Relaxed structures: Cu2ZnSnS4

One point defect at a time was put into Cu2ZnSnS4: Cu vacancy; Sn vacancy. The perfect cell has 32 atoms. Its lattice was held, and the atoms relaxed.

Cu2ZnSnS4 (P-42m), relaxed in BLYP (SIESTA):
{"group": "P-42m", "cell": {"a": 5.62, "c": 5.638}, "sites": [["Cu", "2e", 0, 0.5, 0], ["S", "4n", 0.2586, 0.2586, 0.7668], ["Sn", "1c", 0, 0, 0.5], ["Zn", "1b", 0.5, 0.5, 0.5]]}

A neutral Cu vacancy in Cu2ZnSnS4 (P-42m), 32-atom cell, relaxed in r2SCAN (VASP):
{"group": "I222", "cell": {"a": 10.808, "b": 10.808, "c": 10.847}, "sites": [["Cu", "2a", 0, 0, 0], ["Cu", "2b", 0, 0.5, 0.5], ["Cu", "2c", 0, 0, 0.5], ["Cu", "8k", 0.2487, 0.2518, 0.9973], ["S", "8k", 0.1264, 0.3811, 0.8842], ["S", "8k", 0.1285, 0.1219, 0.1173], ["S", "8k", 0.1287, 0.3785, 0.3822], ["S", "8k", 0.1289, 0.1212, 0.6175], ["Sn", "8k", 0.0032, 0.2526, 0.7525], ["Zn", "8k", 0.2481, 0.4965, 0.7518]]}

A neutral Cu vacancy in Cu2ZnSnS4 (P-42m), 32-atom cell, relaxed in PBEsol (VASP):
{"group": "I222", "cell": {"a": 10.752, "b": 10.752, "c": 10.761}, "sites": [["Cu", "2a", 0, 0, 0], ["Cu", "2b", 0, 0.5, 0.5], ["Cu", "2c", 0, 0, 0.5], ["Cu", "8k", 0.2482, 0.2519, 0.9969], ["S", "8k", 0.1255, 0.3831, 0.8872], ["S", "8k", 0.1294, 0.1212, 0.1157], ["S", "8k", 0.1296, 0.379, 0.3839], ["S", "8k", 0.1298, 0.1207, 0.6157], ["Sn", "8k", 0.0034, 0.2526, 0.7526], ["Zn", "8k", 0.2478, 0.4962, 0.7521]]}

A neutral Cu vacancy in Cu2ZnSnS4 (P-42m), 32-atom cell, relaxed in BLYP (SIESTA):
{"group": "I222", "cell": {"a": 11.24, "b": 11.24, "c": 11.275}, "sites": [["Cu", "2a", 0, 0, 0], ["Cu", "2b", 0, 0.5, 0.5], ["Cu", "2c", 0, 0, 0.5], ["Cu", "8k", 0.2486, 0.252, 0.9959], ["S", "8k", 0.127, 0.3805, 0.8833], ["S", "8k", 0.1284, 0.1221, 0.1165], ["S", "8k", 0.1286, 0.379, 0.3824], ["S", "8k", 0.1297, 0.1205, 0.6166], ["Sn", "8k", 0.0037, 0.2518, 0.7518], ["Zn", "8k", 0.2483, 0.4956, 0.7514]]}

A neutral Sn vacancy in Cu2ZnSnS4 (P-42m), 32-atom cell, relaxed in r2SCAN (VASP):
{"group": "I-42m", "cell": {"a": 10.808, "c": 10.847}, "sites": [["Cu", "16j", 0.0065, 0.2441, 0.2456], ["S", "8i", 0.1246, 0.1246, 0.1297], ["S", "8i", 0.1298, 0.1298, 0.6318], ["S", "16j", 0.1289, 0.3708, 0.8657], ["Sn", "2b", 0, 0, 0.5], ["Sn", "4c", 0, 0.5, 0], ["Zn", "8i", 0.2421, 0.2421, 0.0047]]}

A neutral Sn vacancy in Cu2ZnSnS4 (P-42m), 32-atom cell, relaxed in PBEsol (VASP):
{"group": "I-42m", "cell": {"a": 10.752, "c": 10.761}, "sites": [["Cu", "16j", 0.0056, 0.2446, 0.2455], ["S", "8i", 0.1233, 0.1233, 0.1295], ["S", "8i", 0.1307, 0.1307, 0.6339], ["S", "16j", 0.13, 0.3699, 0.8637], ["Sn", "2b", 0, 0, 0.5], ["Sn", "4c", 0, 0.5, 0], ["Zn", "8i", 0.2422, 0.2422, 0.005]]}

A neutral Sn vacancy in Cu2ZnSnS4 (P-42m), 32-atom cell, relaxed in BLYP (SIESTA):
{"group": "I-42m", "cell": {"a": 11.24, "c": 11.275}, "sites": [["Cu", "16j", 0.0069, 0.2448, 0.2458], ["S", "8i", 0.1283, 0.1283, 0.1326], ["S", "8i", 0.1292, 0.1292, 0.633], ["S", "16j", 0.1289, 0.3702, 0.8656], ["Sn", "2b", 0, 0, 0.5], ["Sn", "4c", 0, 0.5, 0], ["Zn", "8i", 0.2436, 0.2436, 0.0048]]}
